Relaxed structures: MgGeZn2O4

In MgGeZn2O4, a fraction x of the O atoms was replaced by S. Every composition used one cell of 8 atoms with 4 of these sites, and the atoms and the lattice relaxed.

MgGeZn2O4 (Pmm2), relaxed in HSE06 (our DFT code):
{"group": "Pmm2", "cell": {"a": 3.296, "b": 6.916, "c": 4.736}, "sites": [["Ge", "1b", 0, 0.5, 0.2123], ["Mg", "1a", 0, 0, 0.355], ["O", "1c", 0.5, 0, 0.5867], ["O", "1d", 0.5, 0.5, 0.9668], ["O", "2g", 0, 0.2127, 0.0835], ["Zn", "2h", 0.5, 0.2176, 0.8561]]}

MgGeZn2O4 (Pmm2), relaxed in PBEsol (our DFT code):
{"group": "Pmm2", "cell": {"a": 3.308, "b": 6.906, "c": 4.681}, "sites": [["Ge", "1b", 0, 0.5, 0.2176], ["Mg", "1a", 0, 0, 0.3568], ["O", "1c", 0.5, 0, 0.5878], ["O", "1d", 0.5, 0.5, 0.9634], ["O", "2g", 0, 0.2137, 0.0826], ["Zn", "2h", 0.5, 0.2183, 0.8547]]}

MgGeZn2O4 (Pmm2), relaxed in r2SCAN (our DFT code):
{"group": "Pmm2", "cell": {"a": 3.298, "b": 6.898, "c": 4.69}, "sites": [["Ge", "1b", 0, 0.5, 0.2173], ["Mg", "1a", 0, 0, 0.3552], ["O", "1c", 0.5, 0, 0.5865], ["O", "1d", 0.5, 0.5, 0.9678], ["O", "2g", 0, 0.2134, 0.0827], ["Zn", "2h", 0.5, 0.2188, 0.8538]]}

MgGeZn2O4 (Pmm2), relaxed in LDA (VASP):
{"group": "Pmm2", "cell": {"a": 3.285, "b": 6.838, "c": 4.593}, "sites": [["Ge", "1b", 0, 0.5, 0.2231], ["Mg", "1a", 0, 0, 0.3559], ["O", "1c", 0.5, 0, 0.586], ["O", "1d", 0.5, 0.5, 0.9661], ["O", "2g", 0, 0.2146, 0.0823], ["Zn", "2h", 0.5, 0.2197, 0.8522]]}

MgGeZn2SO3 (Pmm2), relaxed in PBEsol (our DFT code):
{"group": "Pmm2", "cell": {"a": 3.489, "b": 7.006, "c": 5.398}, "sites": [["Ge", "1b", 0, 0.5, 0.2076], ["Mg", "1a", 0, 0, 0.2892], ["O", "1d", 0.5, 0.5, 0.9955], ["O", "2g", 0, 0.2212, 0.0707], ["S", "1c", 0.5, 0, 0.5949], ["Zn", "2h", 0.5, 0.2325, 0.8856]]}

MgGeZn2SO3 (Pmm2), relaxed in r2SCAN (our DFT code):
{"group": "Pmm2", "cell": {"a": 3.504, "b": 6.984, "c": 5.383}, "sites": [["Ge", "1b", 0, 0.5, 0.2094], ["Mg", "1a", 0, 0, 0.2877], ["O", "1d", 0.5, 0.5, 0.0011], ["O", "2g", 0, 0.2218, 0.07], ["S", "1c", 0.5, 0, 0.5919], ["Zn", "2h", 0.5, 0.2339, 0.885]]}

MgGeZn2SO3 (Pmm2), relaxed in LDA (VASP):
{"group": "Pmm2", "cell": {"a": 3.46, "b": 6.938, "c": 5.316}, "sites": [["Ge", "1b", 0, 0.5, 0.212], ["Mg", "1a", 0, 0, 0.287], ["O", "1d", 0.5, 0.5, 0.9988], ["O", "2g", 0, 0.2221, 0.0701], ["S", "1c", 0.5, 0, 0.5936], ["Zn", "2h", 0.5, 0.2334, 0.8842]]}

MgGeZn2SO3 (Pmm2), relaxed in r2SCAN+rVV10 (our DFT code):
{"group": "Pmm2", "cell": {"a": 3.508, "b": 6.966, "c": 5.308}, "sites": [["Ge", "1b", 0, 0.5, 0.215], ["Mg", "1a", 0, 0, 0.2851], ["O", "1d", 0.5, 0.5, 0.0062], ["O", "2g", 0, 0.2238, 0.0691], ["S", "1c", 0.5, 0, 0.5902], ["Zn", "2h", 0.5, 0.236, 0.8827]]}

MgGeZn2S2O2 (Pmm2), unstable to distortion according to a learned potential, relaxed in PBEsol (our DFT code):
{"group": "Pmm2", "cell": {"a": 3.449, "b": 7.769, "c": 5.465}, "sites": [["Ge", "1b", 0, 0.5, 0.17], ["Mg", "1a", 0, 0, 0.3142], ["O", "2g", 0, 0.2038, 0.1013], ["S", "1c", 0.5, 0, 0.6188], ["S", "1d", 0.5, 0.5, 0.8567], ["Zn", "2h", 0.5, 0.2007, 0.9188]]}

MgGeZn2S2O2 (Pmm2), unstable to distortion according to a learned potential, relaxed in r2SCAN (our DFT code):
{"group": "Pmm2", "cell": {"a": 3.466, "b": 7.788, "c": 5.483}, "sites": [["Ge", "1b", 0, 0.5, 0.172], ["Mg", "1a", 0, 0, 0.3135], ["O", "2g", 0, 0.2013, 0.099], ["S", "1c", 0.5, 0, 0.6152], ["S", "1d", 0.5, 0.5, 0.8637], ["Zn", "2h", 0.5, 0.1992, 0.9188]]}

MgGeZn2S2O2 (Pmm2), unstable to distortion according to a learned potential, relaxed in LDA (VASP):
{"group": "Pmm2", "cell": {"a": 3.418, "b": 7.701, "c": 5.379}, "sites": [["Ge", "1b", 0, 0.5, 0.1733], ["Mg", "1a", 0, 0, 0.313], ["O", "2g", 0, 0.2045, 0.1018], ["S", "1c", 0.5, 0, 0.6186], ["S", "1d", 0.5, 0.5, 0.8546], ["Zn", "2h", 0.5, 0.2016, 0.9185]]}

MgGeZn2S4 (Pmm2), unstable to distortion according to a learned potential, relaxed in PBEsol (our DFT code):
{"group": "Pmm2", "cell": {"a": 3.803, "b": 8.698, "c": 5.919}, "sites": [["Ge", "1b", 0, 0.5, 0.1548], ["Mg", "1a", 0, 0, 0.3756], ["S", "1c", 0.5, 0, 0.6265], ["S", "1d", 0.5, 0.5, 0.8794], ["S", "2g", 0, 0.2025, 0.0965], ["Zn", "2h", 0.5, 0.2038, 0.8854]]}

MgGeZn2S4 (Pmm2), unstable to distortion according to a learned potential, relaxed in r2SCAN (our DFT code):
{"group": "Pmm2", "cell": {"a": 3.82, "b": 8.803, "c": 5.89}, "sites": [["Ge", "1b", 0, 0.5, 0.1533], ["Mg", "1a", 0, 0, 0.375], ["S", "1c", 0.5, 0, 0.6253], ["S", "1d", 0.5, 0.5, 0.8769], ["S", "2g", 0, 0.2027, 0.0987], ["Zn", "2h", 0.5, 0.2033, 0.8861]]}

MgGeZn2S4 (Pmm2), unstable to distortion according to a learned potential, relaxed in LDA (VASP):
{"group": "Pmm2", "cell": {"a": 3.77, "b": 8.615, "c": 5.835}, "sites": [["Ge", "1b", 0, 0.5, 0.1597], ["Mg", "1a", 0, 0, 0.3753], ["S", "1c", 0.5, 0, 0.6262], ["S", "1d", 0.5, 0.5, 0.8797], ["S", "2g", 0, 0.2027, 0.0961], ["Zn", "2h", 0.5, 0.2051, 0.8834]]}

MgGeZn2S4 (Pmm2), unstable to distortion according to a learned potential, relaxed in r2SCAN+rVV10 (our DFT code):
{"group": "Pmm2", "cell": {"a": 3.808, "b": 8.789, "c": 5.819}, "sites": [["Ge", "1b", 0, 0.5, 0.1576], ["Mg", "1a", 0, 0, 0.3743], ["S", "1c", 0.5, 0, 0.6255], ["S", "1d", 0.5, 0.5, 0.8758], ["S", "2g", 0, 0.2039, 0.0994], ["Zn", "2h", 0.5, 0.2051, 0.884]]}
